Trigonal CoNi2Ge4 from first principles

This crystal was built from PdNi2Ge4 (R-3m) by replacing Pd by Co.

VASP relaxed the cell in r2SCAN, with PBE PAW potentials (Co, Ni, Ge_d), a 500 eV cutoff, Gaussian smearing of 0.1 eV. A copy was also relaxed with PBEsol (GPAW), the machine-learned potential PET-OMat-S and GAM (VASP).

Computing times, on virtual CPUs of a shared Intel Xeon server
Method | k-points | One run
r2SCAN (VASP) | 11×11×11 | not given
PBEsol (GPAW) | 11×11×11 | 8.4 min on 8 CPUs
GAM (VASP) | 11×11×11 | not given
PET-OMat-S | n/a | under 1 s on 1 CPU
One run is the wall time to compute the 7-atom cell from scratch, at fixed geometry with those k-points, plus any analysis of its bands, orbitals and charges, which differs between methods.

The properties listed below are for a state with no moment on Co or Ni. GAM is a nonseparable gradient functional of the Minnesota family, made for molecules, including those with transition metals. The density of states is a broadened average over interpolated bands, and can be 20% or more from the value at the Fermi level itself.

The crystal is trigonal (R-3m). Its primitive cell in POSCAR format:
CoNi2Ge4
1.0
-3.7082 0 0
1.8541 -3.2114 0
1.8541 1.0705 8.3689
Ni Ge Co
2 4 1
Direct
0.1942 0.0971 0.2912
0.8058 0.9029 0.7088
0.3951 0.1976 0.5927
0.6049 0.8024 0.4073
0.7559 0.3779 0.1338
0.2441 0.6221 0.8662
0 0 0

Method | Formation energy (eV/atom) | Volume per atom (Å³) | Bulk modulus (GPa) | Density of states at E_F (states/eV per atom)
r2SCAN | −0.123 | 14.24 | n/a | 0.40
PBEsol | −0.254 | 14.16 | n/a | 0.42
PET-OMat-S | −0.182 | 14.64 | 130 | n/a
GAM | −0.013 | 14.73 | n/a | 0.44

It has no band gap in r2SCAN, and the states at the Fermi level are mainly Co d and Ni d.

At 0 K, PET-OMat-S finds no imaginary vibration in a supercell of 28 atoms.